Hexagonal HgP2 from first principles

The starting structure is a calculated one from the Alexandria database (agm003197418).

VASP relaxed the cell in PBEsol, with PBE PAW potentials (P, Hg), a 450 eV cutoff, Gaussian smearing of 0.1 eV. That geometry also served for the hybrid HSE06 (VASP) and r2SCAN (VASP). A copy was also relaxed with the machine-learned potential MACE-MPA-0.

Computing times, on virtual CPUs of a shared Intel Xeon server
Method | k-points | One run
PBEsol (VASP) | 14×14×3 | 77 s on 1 CPU
r2SCAN (VASP) | 14×14×3 | 2.4 min on 1 CPU
TM (VASP) | 14×14×3 | 2.2 min on 1 CPU
HSE06 (VASP) | 8×8×2 | 7 min on 16 CPUs
MACE-MPA-0 | n/a | under 1 s on 1 CPU
One run is the wall time to compute the 6-atom cell from scratch, at fixed geometry with those k-points, plus any analysis of its bands, orbitals and charges, which differs between methods.

Spin-orbit coupling is left out of the properties listed below, though the crystal holds Hg. The formation energy's elemental references include orthorhombic P.

Property | Method and value
Band gap (eV) | PBEsol gives 0.18, HSE06 gives 0.26, r2SCAN gives 0.33
Formation energy (eV/atom) | PBEsol gives 0.032, MACE-MPA-0 gives 0.027
Volume per atom (Å³) | PBEsol gives 21.56, MACE-MPA-0 gives 25.12
Bulk modulus (GPa) | PBEsol gives 31, MACE-MPA-0 gives 19
Shear modulus (GPa) | PBEsol gives 18, MACE-MPA-0 gives 12
Highest phonon at Γ (cm⁻¹) | PBEsol gives 532, MACE-MPA-0 gives 389

At 0 K, PBEsol finds no imaginary vibration at the zone centre, though MACE-MPA-0 finds a vibration that is very soft or unstable. In PBEsol it is unstable against its elements.

data_HgP2
_symmetry_space_group_name_H-M 'P63/mmc'
_symmetry_Int_Tables_number 194
_cell_length_a 3.231
_cell_length_b 3.231
_cell_length_c 14.305
_cell_angle_alpha 90
_cell_angle_beta 90
_cell_angle_gamma 120
loop_
_atom_site_label
_atom_site_fract_x
_atom_site_fract_y
_atom_site_fract_z
P1 0.3333 0.6667 0.0436
Hg1 0 0 0.25